Relaxed structures: Co2PtSi6

Biaxial strain was applied to Co2PtSi6 in the (100) plane. Positive strain is tensile. Indices refer to the conventional cell of the ordered crystal (Immm). On the cubic axes of the simpler crystal in which Co and Pt aren't told apart, (100) is of the type {110}. The atoms and the rest of the lattice relaxed, so that the only stress is the imposed one.

Co2PtSi6 (Immm), -0.75% biaxial strain in the (100) plane, relaxed in PBEsol (VASP):
{"group": "Immm", "cell": {"a": 3.84, "b": 5.552, "c": 11.339}, "sites": [["Co", "4i", 0, 0, 0.331], ["Pt", "2a", 0, 0, 0], ["Si", "4h", 0, 0.2252, 0.5], ["Si", "8l", 0, 0.2667, 0.1751]]}

Co2PtSi6 (Immm), -1.5% biaxial strain in the (100) plane, relaxed in PBEsol (VASP):
{"group": "Immm", "cell": {"a": 3.868, "b": 5.51, "c": 11.254}, "sites": [["Co", "4i", 0, 0, 0.3309], ["Pt", "2a", 0, 0, 0], ["Si", "4h", 0, 0.2273, 0.5], ["Si", "8l", 0, 0.2684, 0.1752]]}

Co2PtSi6 (Immm), -2.25% biaxial strain in the (100) plane, relaxed in PBEsol (VASP):
{"group": "Immm", "cell": {"a": 3.898, "b": 5.468, "c": 11.168}, "sites": [["Co", "4i", 0, 0, 0.3308], ["Pt", "2a", 0, 0, 0], ["Si", "4h", 0, 0.2296, 0.5], ["Si", "8l", 0, 0.2701, 0.1753]]}

Co2PtSi6 (Immm), -2.25% biaxial strain in the (100) plane, other dimensions held, relaxed in PBEsol (VASP):
{"group": "Immm", "cell": {"a": 3.813, "b": 5.468, "c": 11.168}, "sites": [["Co", "4i", 0, 0, 0.3309], ["Pt", "2a", 0, 0, 0], ["Si", "4h", 0, 0.2263, 0.5], ["Si", "8l", 0, 0.2678, 0.1752]]}
